Relaxed structures: CrCo3

One point defect at a time was put into CrCo3: Cr vacancy; Co-on-Cr antisite; Co vacancy (next to 8 Co and 4 Cr). The perfect cell has 32 atoms. Its lattice was held, and the atoms relaxed.

CrCo3 (P4/mmm), spin-polarized, relaxed in r2SCAN:
{"group": "P4/mmm", "cell": {"a": 2.453, "c": 7.262}, "sites": [["Co", "1b", 0, 0, 0.5], ["Co", "2h", 0.5, 0.5, 0.2576], ["Cr", "1a", 0, 0, 0]]}

CrCo3 (P4/mmm), spin-polarized, relaxed in PBEsol:
{"group": "P4/mmm", "cell": {"a": 2.436, "c": 6.984}, "sites": [["Co", "1b", 0, 0, 0.5], ["Co", "2h", 0.5, 0.5, 0.252], ["Cr", "1a", 0, 0, 0]]}

CrCo3 (P4/mmm), spin-polarized, relaxed in r2SCAN+rVV10:
{"group": "P4/mmm", "cell": {"a": 2.447, "c": 7.225}, "sites": [["Co", "1b", 0, 0, 0.5], ["Co", "2h", 0.5, 0.5, 0.2575], ["Cr", "1a", 0, 0, 0]]}

A neutral Cr vacancy in CrCo3 (P4/mmm), 32-atom cell, spin-polarized, relaxed in r2SCAN (doubtful):
{"group": "I4/mmm", "cell": {"a": 6.939, "c": 14.525}, "sites": [["Co", "4d", 0, 0.5, 0.25], ["Co", "4e", 0, 0, 0.2517], ["Co", "8f", 0.25, 0.25, 0.25], ["Co", "16n", 0, 0.2485, 0.1334], ["Co", "16n", 0, 0.2509, 0.3681], ["Cr", "2b", 0, 0, 0.5], ["Cr", "4c", 0, 0.5, 0], ["Cr", "8h", 0.239, 0.239, 0]]}

A neutral Cr vacancy in CrCo3 (P4/mmm), 32-atom cell, spin-polarized, relaxed in PBEsol (doubtful):
{"group": "I4/mmm", "cell": {"a": 6.889, "c": 13.968}, "sites": [["Co", "4d", 0, 0.5, 0.25], ["Co", "4e", 0, 0, 0.2506], ["Co", "8f", 0.25, 0.25, 0.25], ["Co", "16n", 0, 0.2469, 0.1263], ["Co", "16n", 0, 0.25, 0.3763], ["Cr", "2b", 0, 0, 0.5], ["Cr", "4c", 0, 0.5, 0], ["Cr", "8h", 0.2403, 0.2403, 0]]}

A neutral Cr vacancy in CrCo3 (P4/mmm), 32-atom cell, spin-polarized, relaxed in r2SCAN+rVV10 (doubtful):
{"group": "I4/mmm", "cell": {"a": 6.922, "c": 14.449}, "sites": [["Co", "4d", 0, 0.5, 0.25], ["Co", "4e", 0, 0, 0.2518], ["Co", "8f", 0.25, 0.25, 0.25], ["Co", "16n", 0, 0.2483, 0.1329], ["Co", "16n", 0, 0.251, 0.3685], ["Cr", "2b", 0, 0, 0.5], ["Cr", "4c", 0, 0.5, 0], ["Cr", "8h", 0.2385, 0.2385, 0]]}

A neutral Co-on-Cr antisite in CrCo3 (P4/mmm), 32-atom cell, spin-polarized, relaxed in r2SCAN (doubtful):
{"group": "I4/mmm", "cell": {"a": 6.939, "c": 14.525}, "sites": [["Co", "2a", 0, 0, 0], ["Co", "4d", 0, 0.5, 0.25], ["Co", "4e", 0, 0, 0.2501], ["Co", "8f", 0.25, 0.25, 0.25], ["Co", "16n", 0, 0.2482, 0.1311], ["Co", "16n", 0, 0.2506, 0.3667], ["Cr", "2b", 0, 0, 0.5], ["Cr", "4c", 0, 0.5, 0], ["Cr", "8h", 0.2459, 0.2459, 0.5]]}

A neutral Co-on-Cr antisite in CrCo3 (P4/mmm), 32-atom cell, spin-polarized, relaxed in PBEsol:
{"group": "I4/mmm", "cell": {"a": 6.889, "c": 13.968}, "sites": [["Co", "2a", 0, 0, 0], ["Co", "4d", 0, 0.5, 0.25], ["Co", "4e", 0, 0, 0.2507], ["Co", "8f", 0.25, 0.25, 0.25], ["Co", "16n", 0, 0.2487, 0.1255], ["Co", "16n", 0, 0.2502, 0.3747], ["Cr", "2b", 0, 0, 0.5], ["Cr", "4c", 0, 0.5, 0], ["Cr", "8h", 0.2493, 0.2493, 0]]}

A neutral Co-on-Cr antisite in CrCo3 (P4/mmm), 32-atom cell, spin-polarized, relaxed in r2SCAN+rVV10 (doubtful):
{"group": "I4/mmm", "cell": {"a": 6.922, "c": 14.449}, "sites": [["Co", "2a", 0, 0, 0], ["Co", "4d", 0, 0.5, 0.25], ["Co", "4e", 0, 0, 0.2502], ["Co", "8f", 0.25, 0.25, 0.25], ["Co", "16n", 0, 0.2482, 0.1309], ["Co", "16n", 0, 0.2506, 0.3671], ["Cr", "2b", 0, 0, 0.5], ["Cr", "4c", 0, 0.5, 0], ["Cr", "8h", 0.2461, 0.2461, 0.5]]}

A neutral Co vacancy (next to 8 Co and 4 Cr) in CrCo3 (P4/mmm), 32-atom cell, spin-polarized, relaxed in r2SCAN:
{"group": "I4mm", "cell": {"a": 6.939, "c": 14.525}, "sites": [["Co", "2a", 0, 0, 0.372], ["Co", "2a", 0, 0, 0.6282], ["Co", "2a", 0, 0, 0.8704], ["Co", "4b", 0, 0.5, 0.1294], ["Co", "4b", 0, 0.5, 0.3704], ["Co", "8c", 0.2457, 0.2457, 0.1291], ["Co", "8c", 0.2499, 0.2499, 0.3711], ["Co", "8d", 0, 0.2484, 0.2497], ["Co", "8d", 0, 0.25, 0.7496], ["Cr", "8d", 0, 0.2473, 0.0009], ["Cr", "8d", 0, 0.2512, 0.5006]]}

A neutral Co vacancy (next to 8 Co and 4 Cr) in CrCo3 (P4/mmm), 32-atom cell, spin-polarized, relaxed in PBEsol:
{"group": "I4mm", "cell": {"a": 6.889, "c": 13.968}, "sites": [["Co", "2a", 0, 0, 0.3735], ["Co", "2a", 0, 0, 0.6273], ["Co", "2a", 0, 0, 0.873], ["Co", "4b", 0, 0.5, 0.1254], ["Co", "4b", 0, 0.5, 0.3743], ["Co", "8c", 0.2456, 0.2456, 0.1262], ["Co", "8c", 0.25, 0.25, 0.8734], ["Co", "8d", 0, 0.2475, 0.2488], ["Co", "8d", 0, 0.2503, 0.7498], ["Cr", "8d", 0, 0.2479, 0.0015], ["Cr", "8d", 0, 0.2498, 0.5006]]}

A neutral Co vacancy (next to 8 Co and 4 Cr) in CrCo3 (P4/mmm), 32-atom cell, spin-polarized, relaxed in r2SCAN+rVV10:
{"group": "I4mm", "cell": {"a": 6.922, "c": 14.449}, "sites": [["Co", "2a", 0, 0, 0.372], ["Co", "2a", 0, 0, 0.6283], ["Co", "2a", 0, 0, 0.8705], ["Co", "4b", 0, 0.5, 0.1292], ["Co", "4b", 0, 0.5, 0.3706], ["Co", "8c", 0.2454, 0.2454, 0.129], ["Co", "8c", 0.25, 0.25, 0.3711], ["Co", "8d", 0, 0.2482, 0.2497], ["Co", "8d", 0, 0.25, 0.7496], ["Cr", "8d", 0, 0.2473, 0.0009], ["Cr", "8d", 0, 0.251, 0.5006]]}
